Relaxed structures: ZrPtSi

Films of ZrPtSi with (10-10) faces were cut to different thicknesses. Each has the bulk's composition, and bare surfaces. Indices refer to the conventional cell of the ordered crystal (P-62m). The in-plane lattice was held at the bulk's, and all atoms relaxed.

The (10-10) surface of ZrPtSi (P-62m), 3.8 Å film, relaxed in r2SCAN:
6
Lattice="6.5891 0 0 0 3.9308 0 0 0 15.7692" pbc="T T F"
Si 3.306 1.965 6.717
Pt 5.774 1.965 6.767
Zr 1.322 0 7.396
Zr 4.616 0 8.373
Pt 2.48 1.965 9.002
Si 0.011 1.965 9.052

The (10-10) surface of ZrPtSi (P-62m), 3.8 Å film, relaxed in PBEsol:
6
Lattice="6.5583 0 0 0 3.8958 0 0 0 15.7692" pbc="T T F"
Si 3.303 1.948 6.691
Pt 5.757 1.948 6.8
Zr 1.293 0 7.383
Zr 4.572 0 8.386
Pt 2.478 1.948 8.969
Si 0.024 1.948 9.078

The (10-10) surface of ZrPtSi (P-62m), 9.5 Å film, relaxed in r2SCAN:
15
Lattice="6.5891 0 0 0 3.9308 0 0 0 21.4488" pbc="T T F"
Pt 5.745 1.965 6.748
Si 3.207 1.965 6.847
Zr 1.322 0 7.288
Zr 4.598 0 8.249
Si 0.106 1.965 8.901
Pt 2.5 1.965 9.266
Zr 0.598 0 10.724
Si 3.335 0 10.724
Pt 4.976 1.965 10.724
Pt 2.5 1.965 12.182
Si 0.106 1.965 12.548
Zr 4.598 0 13.2
Zr 1.322 0 14.161
Si 3.207 1.965 14.602
Pt 5.745 1.965 14.701

The (10-10) surface of ZrPtSi (P-62m), 9.5 Å film, relaxed in PBEsol:
15
Lattice="6.5583 0 0 0 3.8958 0 0 0 21.4488" pbc="T T F"
Pt 5.734 1.948 6.739
Si 3.2 1.948 6.864
Zr 1.306 0 7.304
Zr 4.588 0 8.265
Si 0.092 1.948 8.91
Pt 2.486 1.948 9.263
Zr 0.593 0 10.724
Si 3.315 0 10.724
Pt 4.939 1.948 10.724
Pt 2.486 1.948 12.186
Si 0.092 1.948 12.539
Zr 4.588 0 13.184
Zr 1.306 0 14.144
Si 3.2 1.948 14.585
Pt 5.734 1.948 14.71

The (10-10) surface of ZrPtSi (P-62m), 15.1 Å film, relaxed in r2SCAN:
24
Lattice="6.5891 0 0 0 3.9308 0 0 0 27.1284" pbc="T T F"
Pt 5.75 1.965 6.706
Si 3.215 1.965 6.848
Zr 1.331 0 7.302
Zr 4.607 0 8.26
Si 0.065 1.965 8.887
Pt 2.463 1.965 9.256
Zr 0.577 0 10.72
Si 3.3 0 10.677
Pt 4.986 1.965 10.734
Pt 2.478 1.965 12.191
Si 0.025 1.965 12.612
Zr 4.666 0 13.067
Zr 1.371 0 14.062
Si 3.32 1.965 14.516
Pt 5.772 1.965 14.938
Zr 3.872 0 16.409
Pt 1.692 1.965 16.395
Si 0.005 0 16.451
Pt 5.757 1.965 17.872
Si 3.36 1.965 18.242
Zr 1.313 0 18.868
Zr 4.626 0 19.827
Si 6.51 1.965 20.28
Pt 2.456 1.965 20.422

The (10-10) surface of ZrPtSi (P-62m), 15.1 Å film, relaxed in PBEsol:
24
Lattice="6.5583 0 0 0 3.8958 0 0 0 27.1284" pbc="T T F"
Pt 5.74 1.948 6.722
Si 3.21 1.948 6.872
Zr 1.312 0 7.329
Zr 4.599 0 8.281
Si 0.063 1.948 8.911
Pt 2.459 1.948 9.267
Zr 0.576 0 10.738
Si 3.278 0 10.69
Pt 4.945 1.948 10.738
Pt 2.469 1.948 12.191
Si 0.02 1.948 12.614
Zr 4.636 0 13.068
Zr 1.357 0 14.06
Si 3.299 1.948 14.515
Pt 5.748 1.948 14.937
Zr 3.855 0 16.39
Si 6.557 0 16.438
Pt 1.666 1.948 16.391
Pt 5.739 1.948 17.862
Si 3.342 1.948 18.217
Zr 1.32 0 18.847
Zr 4.592 0 19.799
Si 6.489 1.948 20.257
Pt 2.46 1.948 20.407

The (10-10) surface of ZrPtSi (P-62m), 20.8 Å film, relaxed in r2SCAN:
33
Lattice="6.5891 0 0 0 3.9308 0 0 0 32.808" pbc="T T F"
Pt 5.739 1.965 6.694
Si 3.198 1.965 6.832
Zr 1.313 0 7.28
Zr 4.585 0 8.242
Si 0.049 1.965 8.874
Pt 2.444 1.965 9.234
Zr 0.574 0 10.696
Si 3.303 0 10.669
Pt 4.984 1.965 10.737
Pt 2.499 1.965 12.173
Si 0.039 1.965 12.605
Zr 4.674 0 13.062
Zr 1.383 0 14.045
Si 3.305 1.965 14.511
Pt 5.748 1.965 14.93
Si 0.024 0 16.404
Zr 3.883 0 16.404
Pt 1.707 1.965 16.404
Pt 5.748 1.965 17.878
Si 3.305 1.965 18.297
Zr 1.383 0 18.763
Zr 4.674 0 19.746
Si 0.039 1.965 20.203
Pt 2.499 1.965 20.635
Zr 0.574 0 22.112
Si 3.303 0 22.139
Pt 4.984 1.965 22.071
Pt 2.444 1.965 23.574
Si 0.049 1.965 23.934
Zr 4.585 0 24.566
Zr 1.313 0 25.528
Si 3.198 1.965 25.976
Pt 5.739 1.965 26.114

The (10-10) surface of ZrPtSi (P-62m), 20.8 Å film, relaxed in PBEsol:
33
Lattice="6.5583 0 0 0 3.8958 0 0 0 32.808" pbc="T T F"
Pt 5.723 1.948 6.731
Si 3.192 1.948 6.878
Zr 1.301 0 7.33
Zr 4.578 0 8.288
Si 0.049 1.948 8.915
Pt 2.441 1.948 9.271
Zr 0.571 0 10.732
Si 3.282 0 10.7
Pt 4.95 1.948 10.762
Pt 2.486 1.948 12.183
Si 0.032 1.948 12.627
Zr 4.648 0 13.077
Zr 1.372 0 14.055
Si 3.287 1.948 14.519
Pt 5.725 1.948 14.951
Si 0.025 0 16.404
Zr 3.862 0 16.404
Pt 1.685 1.948 16.404
Pt 5.725 1.948 17.857
Si 3.287 1.948 18.289
Zr 1.372 0 18.753
Zr 4.648 0 19.731
Si 0.032 1.948 20.181
Pt 2.486 1.948 20.625
Pt 4.95 1.948 22.046
Zr 0.571 0 22.076
Si 3.282 0 22.108
Pt 2.441 1.948 23.537
Si 0.049 1.948 23.893
Zr 4.578 0 24.52
Zr 1.301 0 25.478
Si 3.192 1.948 25.93
Pt 5.723 1.948 26.077
